Relaxed structures: In2Ge2O7

In In2Ge2O7, one Ge atom in 8 was replaced by Na, Rh or Re. All runs used one cell of 44 atoms, in which the atoms and the lattice relaxed.

In2Ge2O7 (Fd-3m), relaxed in HSE12s:
{"group": "Fd-3m", "origin": 2, "cell": {"a": 9.657}, "sites": [["Ge", "16c", 0, 0, 0], ["In", "16d", 0, 0, 0.5], ["O", "8b", 0.125, 0.125, 0.625], ["O", "48f", 0.0785, 0.375, 0.375]]}

Na substituting for Ge in In2Ge2O7 (Fd-3m), 1 in 8, spin-polarized, relaxed in r2SCAN:
{"group": "P2/m", "cell": {"a": 7.013, "b": 6.902, "c": 9.85, "beta": 91.19}, "sites": [["Ge", "1b", 0, 0.5, 0], ["Ge", "1e", 0.5, 0.5, 0], ["Ge", "1g", 0.5, 0, 0.5], ["Ge", "4o", 0.2442, 0.249, 0.2491], ["In", "1a", 0, 0, 0], ["In", "1d", 0.5, 0, 0], ["In", "1f", 0, 0.5, 0.5], ["In", "1h", 0.5, 0.5, 0.5], ["In", "4o", 0.2499, 0.2512, 0.7537], ["Na", "1c", 0, 0, 0.5], ["O", "2m", 0.2324, 0, 0.1805], ["O", "2m", 0.2458, 0, 0.8867], ["O", "2m", 0.2889, 0, 0.6188], ["O", "2n", 0.2511, 0.5, 0.9218], ["O", "2n", 0.268, 0.5, 0.3134], ["O", "2n", 0.2715, 0.5, 0.6261], ["O", "4o", 0.0259, 0.2509, 0.3613], ["O", "4o", 0.0525, 0.2965, 0.1174], ["O", "4o", 0.4122, 0.2033, 0.3914], ["O", "4o", 0.4562, 0.289, 0.1275]]}

Na substituting for Ge in In2Ge2O7 (Fd-3m), 1 in 8, spin-polarized, relaxed in PBEsol:
{"group": "P2/m", "cell": {"a": 7.014, "b": 6.925, "c": 9.871, "beta": 90.99}, "sites": [["Ge", "1b", 0, 0.5, 0], ["Ge", "1e", 0.5, 0.5, 0], ["Ge", "1g", 0.5, 0, 0.5], ["Ge", "4o", 0.2431, 0.2496, 0.2496], ["In", "1a", 0, 0, 0], ["In", "1d", 0.5, 0, 0], ["In", "1f", 0, 0.5, 0.5], ["In", "1h", 0.5, 0.5, 0.5], ["In", "4o", 0.2499, 0.2514, 0.7538], ["Na", "1c", 0, 0, 0.5], ["O", "2m", 0.2331, 0, 0.1793], ["O", "2m", 0.2463, 0, 0.8863], ["O", "2m", 0.2888, 0, 0.6194], ["O", "2n", 0.251, 0.5, 0.9211], ["O", "2n", 0.2687, 0.5, 0.3155], ["O", "2n", 0.271, 0.5, 0.6263], ["O", "4o", 0.0249, 0.25, 0.3618], ["O", "4o", 0.0507, 0.2954, 0.1175], ["O", "4o", 0.4136, 0.204, 0.3912], ["O", "4o", 0.4568, 0.2885, 0.1275]]}

Na substituting for Ge in In2Ge2O7 (Fd-3m), 1 in 8, spin-polarized, relaxed in HSE06:
{"group": "P2/m", "cell": {"a": 7.044, "b": 6.881, "c": 9.813, "beta": 91.46}, "sites": [["Ge", "1b", 0, 0.5, 0], ["Ge", "1e", 0.5, 0.5, 0], ["Ge", "1g", 0.5, 0, 0.5], ["Ge", "4o", 0.2472, 0.2481, 0.2468], ["In", "1a", 0, 0, 0], ["In", "1d", 0.5, 0, 0], ["In", "1f", 0, 0.5, 0.5], ["In", "1h", 0.5, 0.5, 0.5], ["In", "4o", 0.2582, 0.248, 0.7506], ["Na", "1c", 0, 0, 0.5], ["O", "2m", 0.2324, 0, 0.1817], ["O", "2m", 0.2468, 0, 0.8878], ["O", "2m", 0.287, 0, 0.6164], ["O", "2n", 0.2518, 0.5, 0.9205], ["O", "2n", 0.256, 0.5, 0.3132], ["O", "2n", 0.2724, 0.5, 0.6256], ["O", "4o", 0.0247, 0.2561, 0.3619], ["O", "4o", 0.0565, 0.2957, 0.1172], ["O", "4o", 0.4097, 0.2074, 0.3916], ["O", "4o", 0.4563, 0.2896, 0.1277]]}

Na substituting for Ge in In2Ge2O7 (Fd-3m), 1 in 8, spin-polarized, relaxed in HSE12s:
{"group": "P2/m", "cell": {"a": 6.996, "b": 6.829, "c": 9.774, "beta": 91.48}, "sites": [["Ge", "1b", 0, 0.5, 0], ["Ge", "1e", 0.5, 0.5, 0], ["Ge", "1g", 0.5, 0, 0.5], ["Ge", "4o", 0.2476, 0.2479, 0.246], ["In", "1a", 0, 0, 0], ["In", "1d", 0.5, 0, 0], ["In", "1f", 0, 0.5, 0.5], ["In", "1h", 0.5, 0.5, 0.5], ["In", "4o", 0.2573, 0.2483, 0.7509], ["Na", "1c", 0, 0, 0.5], ["O", "2m", 0.2336, 0, 0.1819], ["O", "2m", 0.247, 0, 0.8877], ["O", "2m", 0.2863, 0, 0.6163], ["O", "2n", 0.2518, 0.5, 0.92], ["O", "2n", 0.2528, 0.5, 0.3135], ["O", "2n", 0.2718, 0.5, 0.6255], ["O", "4o", 0.0264, 0.2558, 0.3624], ["O", "4o", 0.058, 0.2957, 0.1165], ["O", "4o", 0.4105, 0.2077, 0.3909], ["O", "4o", 0.456, 0.2905, 0.1276]]}

Rh substituting for Ge in In2Ge2O7 (Fd-3m), 1 in 8, spin-polarized, relaxed in r2SCAN:
{"group": "P2/m", "cell": {"a": 6.908, "b": 6.903, "c": 9.769, "beta": 90.2}, "sites": [["Ge", "1b", 0, 0.5, 0], ["Ge", "1e", 0.5, 0.5, 0], ["Ge", "1g", 0.5, 0, 0.5], ["Ge", "4o", 0.2493, 0.2509, 0.2494], ["In", "1a", 0, 0, 0], ["In", "1d", 0.5, 0, 0], ["In", "1f", 0, 0.5, 0.5], ["In", "1h", 0.5, 0.5, 0.5], ["In", "4o", 0.252, 0.2512, 0.7517], ["O", "2m", 0.2452, 0, 0.1739], ["O", "2m", 0.2498, 0, 0.8774], ["O", "2m", 0.2559, 0, 0.5882], ["O", "2n", 0.2506, 0.5, 0.9216], ["O", "2n", 0.255, 0.5, 0.6255], ["O", "2n", 0.2552, 0.5, 0.3257], ["O", "4o", 0.0402, 0.2159, 0.3725], ["O", "4o", 0.0477, 0.2969, 0.1234], ["O", "4o", 0.4458, 0.2026, 0.3775], ["O", "4o", 0.4545, 0.2948, 0.1251], ["Rh", "1c", 0, 0, 0.5]]}

Rh substituting for Ge in In2Ge2O7 (Fd-3m), 1 in 8, spin-polarized, relaxed in PBEsol:
{"group": "P2/m", "cell": {"a": 6.916, "b": 6.921, "c": 9.786, "beta": 90.07}, "sites": [["Ge", "1a", 0, 0, 0], ["Ge", "1f", 0, 0.5, 0.5], ["Ge", "1h", 0.5, 0.5, 0.5], ["Ge", "4o", 0.251, 0.2506, 0.2504], ["In", "1b", 0, 0.5, 0], ["In", "1c", 0, 0, 0.5], ["In", "1e", 0.5, 0.5, 0], ["In", "1g", 0.5, 0, 0.5], ["In", "4o", 0.2478, 0.251, 0.7484], ["O", "2m", 0.2456, 0, 0.9123], ["O", "2m", 0.2498, 0, 0.6228], ["O", "2m", 0.2543, 0, 0.3273], ["O", "2n", 0.2453, 0.5, 0.8744], ["O", "2n", 0.2461, 0.5, 0.1728], ["O", "2n", 0.2494, 0.5, 0.5791], ["O", "4o", 0.045, 0.2942, 0.3748], ["O", "4o", 0.0521, 0.2035, 0.1229], ["O", "4o", 0.4538, 0.2959, 0.3762], ["O", "4o", 0.4602, 0.2147, 0.1267], ["Rh", "1d", 0.5, 0, 0]]}

Rh substituting for Ge in In2Ge2O7 (Fd-3m), 1 in 8, spin-polarized, relaxed in HSE06:
{"group": "P2/m", "cell": {"a": 6.884, "b": 6.891, "c": 9.753, "beta": 90.34}, "sites": [["Ge", "1a", 0, 0, 0], ["Ge", "1f", 0, 0.5, 0.5], ["Ge", "1h", 0.5, 0.5, 0.5], ["Ge", "4o", 0.25, 0.2511, 0.2504], ["In", "1b", 0, 0.5, 0], ["In", "1c", 0, 0, 0.5], ["In", "1e", 0.5, 0.5, 0], ["In", "1g", 0.5, 0, 0.5], ["In", "4o", 0.249, 0.2521, 0.7477], ["O", "2m", 0.2468, 0, 0.915], ["O", "2m", 0.2507, 0, 0.6236], ["O", "2m", 0.2554, 0, 0.3261], ["O", "2n", 0.241, 0.5, 0.1747], ["O", "2n", 0.2447, 0.5, 0.8741], ["O", "2n", 0.2495, 0.5, 0.5785], ["O", "4o", 0.0453, 0.2942, 0.3753], ["O", "4o", 0.0509, 0.2016, 0.1235], ["O", "4o", 0.4523, 0.2973, 0.3764], ["O", "4o", 0.4582, 0.2176, 0.1263], ["Rh", "1d", 0.5, 0, 0]]}

Rh substituting for Ge in In2Ge2O7 (Fd-3m), 1 in 8, spin-polarized, relaxed in HSE12s:
{"group": "P2/m", "cell": {"a": 6.844, "b": 6.847, "c": 9.691, "beta": 90.36}, "sites": [["Ge", "1a", 0, 0, 0], ["Ge", "1f", 0, 0.5, 0.5], ["Ge", "1h", 0.5, 0.5, 0.5], ["Ge", "4o", 0.2499, 0.2511, 0.2505], ["In", "1b", 0, 0.5, 0], ["In", "1c", 0, 0, 0.5], ["In", "1e", 0.5, 0.5, 0], ["In", "1g", 0.5, 0, 0.5], ["In", "4o", 0.249, 0.252, 0.7478], ["O", "2m", 0.2464, 0, 0.9147], ["O", "2m", 0.2507, 0, 0.6235], ["O", "2m", 0.2554, 0, 0.3258], ["O", "2n", 0.2411, 0.5, 0.175], ["O", "2n", 0.2448, 0.5, 0.8741], ["O", "2n", 0.2495, 0.5, 0.5783], ["O", "4o", 0.0454, 0.2945, 0.3753], ["O", "4o", 0.0516, 0.2014, 0.1234], ["O", "4o", 0.4519, 0.2975, 0.3765], ["O", "4o", 0.4579, 0.2175, 0.1265], ["Rh", "1d", 0.5, 0, 0]]}

Re substituting for Ge in In2Ge2O7 (Fd-3m), 1 in 8, spin-polarized, relaxed in r2SCAN:
{"group": "P2/m", "cell": {"a": 6.93, "b": 6.912, "c": 9.791, "beta": 90.37}, "sites": [["Ge", "1b", 0, 0.5, 0], ["Ge", "1e", 0.5, 0.5, 0], ["Ge", "1g", 0.5, 0, 0.5], ["Ge", "4o", 0.2488, 0.2522, 0.2487], ["In", "1a", 0, 0, 0], ["In", "1d", 0.5, 0, 0], ["In", "1f", 0, 0.5, 0.5], ["In", "1h", 0.5, 0.5, 0.5], ["In", "4o", 0.2542, 0.2525, 0.7533], ["O", "2m", 0.244, 0, 0.1746], ["O", "2m", 0.2496, 0, 0.878], ["O", "2m", 0.2583, 0, 0.5909], ["O", "2n", 0.2508, 0.5, 0.9211], ["O", "2n", 0.2561, 0.5, 0.6253], ["O", "2n", 0.2572, 0.5, 0.3241], ["O", "4o", 0.0382, 0.2183, 0.371], ["O", "4o", 0.0492, 0.2972, 0.1222], ["O", "4o", 0.4419, 0.2026, 0.3788], ["O", "4o", 0.4549, 0.2943, 0.125], ["Re", "1c", 0, 0, 0.5]]}

Re substituting for Ge in In2Ge2O7 (Fd-3m), 1 in 8, spin-polarized, relaxed in PBEsol:
{"group": "P2/m", "cell": {"a": 6.943, "b": 6.936, "c": 9.814, "beta": 90.2}, "sites": [["Ge", "1b", 0, 0.5, 0], ["Ge", "1e", 0.5, 0.5, 0], ["Ge", "1g", 0.5, 0, 0.5], ["Ge", "4o", 0.2494, 0.2518, 0.2487], ["In", "1a", 0, 0, 0], ["In", "1d", 0.5, 0, 0], ["In", "1f", 0, 0.5, 0.5], ["In", "1h", 0.5, 0.5, 0.5], ["In", "4o", 0.2552, 0.2531, 0.7538], ["O", "2m", 0.2456, 0, 0.1729], ["O", "2m", 0.2501, 0, 0.8773], ["O", "2m", 0.2554, 0, 0.5878], ["O", "2n", 0.2508, 0.5, 0.9208], ["O", "2n", 0.2548, 0.5, 0.6255], ["O", "2n", 0.2559, 0.5, 0.3259], ["O", "4o", 0.0406, 0.215, 0.3726], ["O", "4o", 0.0473, 0.2962, 0.1231], ["O", "4o", 0.4463, 0.2035, 0.3775], ["O", "4o", 0.4552, 0.2943, 0.1247], ["Re", "1c", 0, 0, 0.5]]}

Re substituting for Ge in In2Ge2O7 (Fd-3m), 1 in 8, spin-polarized, relaxed in HSE06:
{"group": "P2/m", "cell": {"a": 6.919, "b": 6.893, "c": 9.769, "beta": 90.45}, "sites": [["Ge", "1b", 0, 0.5, 0], ["Ge", "1e", 0.5, 0.5, 0], ["Ge", "1g", 0.5, 0, 0.5], ["Ge", "4o", 0.2488, 0.2521, 0.2488], ["In", "1a", 0, 0, 0], ["In", "1d", 0.5, 0, 0], ["In", "1f", 0, 0.5, 0.5], ["In", "1h", 0.5, 0.5, 0.5], ["In", "4o", 0.2541, 0.2524, 0.7532], ["O", "2m", 0.2437, 0, 0.1747], ["O", "2m", 0.2495, 0, 0.8781], ["O", "2m", 0.2583, 0, 0.5913], ["O", "2n", 0.2508, 0.5, 0.9209], ["O", "2n", 0.2563, 0.5, 0.6253], ["O", "2n", 0.2576, 0.5, 0.324], ["O", "4o", 0.038, 0.2189, 0.3711], ["O", "4o", 0.0494, 0.2972, 0.1221], ["O", "4o", 0.4417, 0.2026, 0.3789], ["O", "4o", 0.4552, 0.2941, 0.1251], ["Re", "1c", 0, 0, 0.5]]}

Re substituting for Ge in In2Ge2O7 (Fd-3m), 1 in 8, spin-polarized, relaxed in HSE12s:
{"group": "P2/m", "cell": {"a": 6.88, "b": 6.849, "c": 9.711, "beta": 90.49}, "sites": [["Ge", "1b", 0, 0.5, 0], ["Ge", "1e", 0.5, 0.5, 0], ["Ge", "1g", 0.5, 0, 0.5], ["Ge", "4o", 0.2488, 0.2522, 0.2487], ["In", "1a", 0, 0, 0], ["In", "1d", 0.5, 0, 0], ["In", "1f", 0, 0.5, 0.5], ["In", "1h", 0.5, 0.5, 0.5], ["In", "4o", 0.2539, 0.2523, 0.7532], ["O", "2m", 0.2435, 0, 0.1752], ["O", "2m", 0.2494, 0, 0.8783], ["O", "2m", 0.2591, 0, 0.5921], ["O", "2n", 0.2508, 0.5, 0.9211], ["O", "2n", 0.2565, 0.5, 0.6252], ["O", "2n", 0.2579, 0.5, 0.3234], ["O", "4o", 0.0378, 0.2196, 0.3707], ["O", "4o", 0.0499, 0.2975, 0.1219], ["O", "4o", 0.4405, 0.2023, 0.3792], ["O", "4o", 0.4552, 0.2942, 0.1251], ["Re", "1c", 0, 0, 0.5]]}
